Relaxed structures from a DFT study of As on O's site in SnO (P4/nmm)

They can include metastable forms and reference structures, such as a clean host or a free molecule. Learned potentials proposed many of the starting structures, and made any amorphous part.

A periodic cell (1 As, 23 O and 24 Sn atoms, charge -1), relaxed in HSE06:
48
Lattice="7.5891 -3.7946 4.7668 3.7946 7.5891 -4.7668 -3.7946 7.5891 4.7668" pbc="T T T"
Sn 3.009 3.151 -1.359
Sn 2.683 6.69 -1.151
Sn 6.653 6.714 -1.169
Sn 2.84 10.518 -1.117
O 0.782 13.856 -0.428
O 4.836 3.244 -0.287
O 10.395 4.62 -0.076
O 4.618 6.651 -0.131
O 2.664 4.768 0.006
O 6.601 8.519 0.031
O 2.741 8.614 -0.043
O 0.906 10.592 -0.042
As 2.8 0.978 0.055
O 8.418 2.954 0.122
O 6.717 4.988 0.058
O 0.906 6.791 0.119
O 4.693 10.393 0.052
O 0.519 2.907 0.411
Sn 4.711 4.848 1.066
Sn 8.546 4.85 1.148
Sn 4.66 8.528 1.123
Sn 0.901 12.423 1.062
Sn 0.862 4.822 1.236
Sn 0.921 8.659 1.163
Sn 5.095 0.862 1.271
Sn 0.577 1.089 1.389
Sn -1.162 6.442 3.371
Sn 6.721 -0.918 3.638
Sn 2.752 2.791 3.595
Sn 6.67 2.958 3.602
Sn 2.82 6.627 3.588
Sn 6.452 10.371 3.567
Sn 2.909 10.594 3.552
Sn 6.516 6.699 3.676
O 2.85 8.679 4.549
O 4.723 2.852 4.621
O 4.868 -0.849 4.694
O 6.683 1.131 4.681
O 2.819 4.586 4.686
O -0.83 4.828 4.796
O 6.599 4.861 4.841
O 4.577 6.586 4.808
O 6.384 8.524 4.841
O 1.343 6.621 5.037
Sn 4.802 1 5.82
Sn 4.645 4.693 5.868
Sn 4.597 8.599 5.948
Sn 1.008 4.761 5.951

A periodic cell (1 As, 23 O and 24 Sn atoms, charge +1), relaxed in DD-RSH-CAM:
48
Lattice="7.5891 -3.7946 4.7668 3.7946 7.5891 -4.7668 -3.7946 7.5891 4.7668" pbc="T T T"
Sn 2.647 3.038 -1.296
Sn 2.877 6.613 -1.098
Sn 6.612 6.771 -1.099
Sn 2.78 10.469 -1.119
O 0.813 3.171 -0.254
O 6.742 4.896 -0.086
O 2.992 4.691 0.002
O 0.977 6.552 -0.016
O 2.809 8.536 -0.026
O 0.925 10.415 0.031
O 4.626 10.515 0
O 2.718 12.404 -0.011
O 8.531 2.859 0.058
O 4.743 6.691 0.051
As 2.874 0.938 0.223
O 5.181 2.912 0.198
O 0.479 14.197 0.277
Sn 0.92 4.739 1.089
Sn 4.84 4.766 1.134
Sn 8.493 4.846 1.119
Sn 0.978 8.53 1.131
Sn 0.873 12.327 1.138
Sn 4.687 8.595 1.154
Sn 5.21 1.147 1.308
Sn 0.526 0.796 1.366
Sn -0.691 6.455 3.467
Sn 6.522 -0.819 3.648
Sn 2.938 6.521 3.595
Sn 6.649 6.57 3.617
Sn 2.94 10.5 3.623
Sn 6.644 2.836 3.679
Sn 2.831 2.878 3.683
Sn 6.558 10.425 3.653
O 1.092 6.334 4.538
O 6.53 -2.666 4.715
O 2.971 8.404 4.694
O 6.548 8.421 4.683
O 4.689 -0.78 4.82
O 6.558 1.034 4.836
O 4.776 2.873 4.769
O 6.728 4.672 4.768
O 4.777 6.502 4.761
O 2.795 1.082 4.851
O 2.921 4.635 4.865
Sn 4.784 4.705 5.924
Sn 0.962 4.759 5.881
Sn 4.8 8.458 5.853
Sn 4.722 1.045 5.961

A periodic cell (1 As, 23 O and 24 Sn atoms, net moment 1 μB), relaxed in DD-RSH-CAM:
48
Lattice="7.5891 -3.7946 4.7668 3.7946 7.5891 -4.7668 -3.7946 7.5891 4.7668" pbc="T T T"
Sn 2.65 3.018 -1.3
Sn 2.861 6.615 -1.1
Sn 6.617 6.766 -1.126
Sn 2.772 10.47 -1.127
O 0.829 3.09 -0.229
O 6.739 4.911 -0.095
O 2.965 4.689 0.005
O 1.001 6.568 0.026
O 4.734 6.687 0.025
O 2.807 8.549 -0.034
O 0.915 10.413 0.036
O 4.643 10.501 -0.025
O 2.698 12.385 -0.004
O 8.511 2.86 0.056
As 2.891 0.892 0.193
O 5.174 2.931 0.176
O 0.469 14.197 0.29
Sn 0.945 4.704 1.094
Sn 4.833 4.775 1.126
Sn 8.488 4.846 1.104
Sn 0.984 8.532 1.142
Sn 4.695 8.591 1.132
Sn 0.874 12.332 1.16
Sn 0.534 0.835 1.322
Sn 5.207 1.184 1.306
Sn -0.701 6.403 3.441
Sn 6.545 -0.842 3.604
Sn 2.956 6.511 3.582
Sn 6.644 6.571 3.646
Sn 2.936 10.498 3.602
Sn 6.68 2.838 3.681
Sn 2.853 2.867 3.671
Sn 6.548 10.412 3.669
O 1.098 6.264 4.477
O 6.507 -2.696 4.69
O 2.952 8.404 4.653
O 6.53 8.418 4.714
O 4.7 -0.782 4.776
O 6.599 1.015 4.812
O 2.791 1.063 4.827
O 4.798 2.849 4.763
O 6.717 4.681 4.805
O 4.766 6.495 4.79
O 2.943 4.599 4.877
Sn 4.748 1.021 5.939
Sn 0.966 4.735 5.864
Sn 4.79 4.684 5.943
Sn 4.765 8.455 5.863

A periodic cell (1 As, 23 O and 24 Sn atoms, charge -1), relaxed in DD-RSH-CAM:
48
Lattice="7.5891 -3.7946 4.7668 3.7946 7.5891 -4.7668 -3.7946 7.5891 4.7668" pbc="T T T"
Sn 3.018 3.154 -1.351
Sn 6.656 6.715 -1.15
Sn 2.696 6.696 -1.139
Sn 2.834 10.515 -1.102
O 0.781 13.844 -0.427
O 4.843 3.28 -0.313
O 10.394 4.619 -0.061
O 4.626 6.654 -0.121
O 2.658 4.776 -0.008
O 6.611 8.521 0.027
O 2.748 8.613 -0.037
O 4.698 10.39 0.038
O 0.9 10.589 -0.044
As 2.812 0.984 0.07
O 8.418 2.955 0.129
O 6.729 4.992 0.059
O 0.899 6.8 0.09
O 0.51 2.912 0.408
Sn 4.72 4.85 1.046
Sn 0.902 12.417 1.044
Sn 8.546 4.852 1.139
Sn 4.676 8.536 1.111
Sn 0.913 8.659 1.135
Sn 0.86 4.829 1.205
Sn 5.091 0.828 1.282
Sn 0.578 1.103 1.384
Sn -1.178 6.437 3.373
Sn 2.766 2.79 3.61
Sn 6.652 2.957 3.613
Sn 2.818 6.627 3.612
Sn 6.455 10.377 3.591
Sn 2.909 10.58 3.569
Sn 6.716 -0.922 3.656
Sn 6.512 6.699 3.689
O 4.723 2.849 4.633
O 2.839 8.681 4.579
O 4.874 -0.847 4.7
O 6.677 1.137 4.681
O 2.823 4.578 4.692
O -0.835 4.821 4.785
O 6.59 4.86 4.831
O 4.573 6.584 4.808
O 6.376 8.523 4.837
O 1.345 6.608 5.041
Sn 4.802 0.998 5.807
Sn 1.002 4.747 5.929
Sn 4.646 4.694 5.853
Sn 4.6 8.604 5.936

A periodic cell (24 O and 24 Sn atoms), relaxed in DD-RSH-CAM:
48
Lattice="7.5891 -3.7946 4.7668 3.7946 7.5891 -4.7668 -3.7946 7.5891 4.7668" pbc="T T T"
Sn 2.848 2.84 -1.129
Sn 2.844 6.638 -1.127
Sn 6.627 6.651 -1.122
Sn 2.831 10.449 -1.125
O 2.845 0.949 0.009
O 0.951 2.847 -0.016
O 4.763 2.832 -0.005
O 8.528 2.855 0.009
O 2.862 4.726 -0.008
O 6.632 4.751 -0.017
O 10.407 4.769 -0.001
O 0.966 6.627 0
O 4.735 6.647 0.006
O 2.836 8.544 -0.019
O 0.941 10.448 0.008
O 4.712 10.458 -0.003
Sn 4.749 0.947 1.114
Sn 0.937 0.962 1.114
Sn 0.955 4.742 1.115
Sn 4.745 4.741 1.118
Sn 8.523 4.757 1.118
Sn 0.952 8.54 1.116
Sn 4.729 8.55 1.116
Sn 0.938 12.35 1.121
Sn 6.632 -0.941 3.641
Sn 6.648 2.841 3.641
Sn 2.832 2.854 3.645
Sn 2.845 6.636 3.641
Sn 6.641 6.64 3.643
Sn -0.96 6.652 3.64
Sn 2.848 10.431 3.639
Sn 6.625 10.45 3.646
O 4.747 2.849 4.748
O 4.721 -0.92 4.761
O 6.642 0.947 4.772
O 2.819 0.975 4.767
O 2.838 4.739 4.773
O 6.659 4.731 4.76
O -0.973 4.773 4.765
O 0.949 6.641 4.754
O 4.754 6.621 4.762
O -2.876 6.666 4.76
O 2.861 8.524 4.758
O 6.633 8.548 4.752
Sn 4.736 0.962 5.882
Sn 4.747 4.741 5.88
Sn 0.938 4.756 5.884
Sn 4.747 8.539 5.881

A periodic cell (1 As, 23 O and 24 Sn atoms, atomic moments summing to 0.8 μB), relaxed in r2SCAN+rVV10:
48
Lattice="7.5891 -3.7946 4.7668 3.7946 7.5891 -4.7668 -3.7946 7.5891 4.7668" pbc="T T T"
Sn 2.807 2.911 -1.173
Sn 2.83 6.581 -1.145
Sn 6.629 6.712 -1.138
Sn 2.819 10.504 -1.141
O 5.02 2.899 -0.059
O 2.822 8.534 -0.085
O 0.721 2.907 -0.01
O 6.754 4.858 -0.028
O 4.707 6.605 -0.003
O 0.965 10.468 0.032
O 4.644 10.478 0.043
O 0.645 14.19 0.04
O 8.531 2.847 0.101
O 2.864 4.654 0.062
O 1 6.61 0.053
O 6.576 8.6 0.051
As 2.848 0.948 0.512
Sn 4.811 4.706 1.123
Sn 8.52 4.798 1.146
Sn 5.295 1.006 1.198
Sn 0.901 4.715 1.165
Sn 1.015 8.54 1.164
Sn 4.679 8.55 1.156
Sn 0.888 12.373 1.169
Sn 0.412 0.928 1.274
Sn 2.925 6.509 3.531
Sn 2.973 10.502 3.532
Sn 6.569 -0.86 3.563
Sn 2.778 2.849 3.632
Sn 6.691 2.877 3.609
Sn -0.863 6.576 3.599
Sn 6.648 6.579 3.629
Sn 6.534 10.379 3.573
O 6.456 -2.804 4.545
O 3.045 8.482 4.501
O 4.765 2.862 4.679
O 1.171 6.581 4.713
O 4.758 -0.792 4.775
O 6.634 1.063 4.76
O 2.866 4.627 4.82
O 6.726 4.715 4.821
O -0.968 4.843 4.829
O 4.739 6.485 4.761
O 6.547 8.425 4.757
Sn 4.76 1.034 5.927
Sn 4.754 4.678 5.932
Sn 0.979 4.801 5.939
Sn 4.77 8.469 5.908

A periodic cell (1 As, 23 O and 24 Sn atoms, atomic moments summing to 0.8 μB), relaxed in r2SCAN+rVV10:
48
Lattice="7.5891 -3.7946 4.7668 3.7946 7.5891 -4.7668 -3.7946 7.5891 4.7668" pbc="T T T"
Sn 2.704 2.98 -1.288
Sn 6.599 6.761 -1.153
Sn 2.763 10.473 -1.153
Sn 2.865 6.606 -1.124
O 0.833 3.046 -0.225
O 6.727 4.888 -0.102
O 2.965 4.679 0.027
O 1.006 6.563 0.029
O 4.732 6.684 0.045
O 2.813 8.547 -0.037
O 4.639 10.514 -0.027
O 2.7 12.396 0.006
O 5.12 2.92 0.138
O 8.513 2.854 0.059
O 0.921 10.416 0.062
As 2.892 0.885 0.229
O 0.519 14.212 0.265
Sn 0.939 4.685 1.123
Sn 8.489 4.837 1.125
Sn 4.837 4.766 1.162
Sn 0.996 8.518 1.182
Sn 4.691 8.6 1.167
Sn 0.879 12.343 1.198
Sn 0.56 0.874 1.323
Sn 5.187 1.158 1.307
Sn -0.761 6.436 3.422
Sn 2.954 6.511 3.549
Sn 6.542 -0.854 3.559
Sn 6.68 2.84 3.646
Sn 6.658 6.571 3.627
Sn 6.567 10.416 3.635
Sn 2.929 10.493 3.567
Sn 2.849 2.883 3.65
O 1.082 6.296 4.456
O 2.949 8.407 4.636
O 6.51 -2.708 4.671
O 6.556 8.435 4.714
O 4.688 -0.796 4.768
O 6.596 1 4.805
O 2.786 1.065 4.825
O 4.791 2.855 4.762
O 6.726 4.68 4.814
O 4.781 6.505 4.789
O 2.935 4.629 4.89
Sn 0.946 4.771 5.885
Sn 4.772 8.462 5.891
Sn 4.737 1.013 5.965
Sn 4.797 4.693 5.979
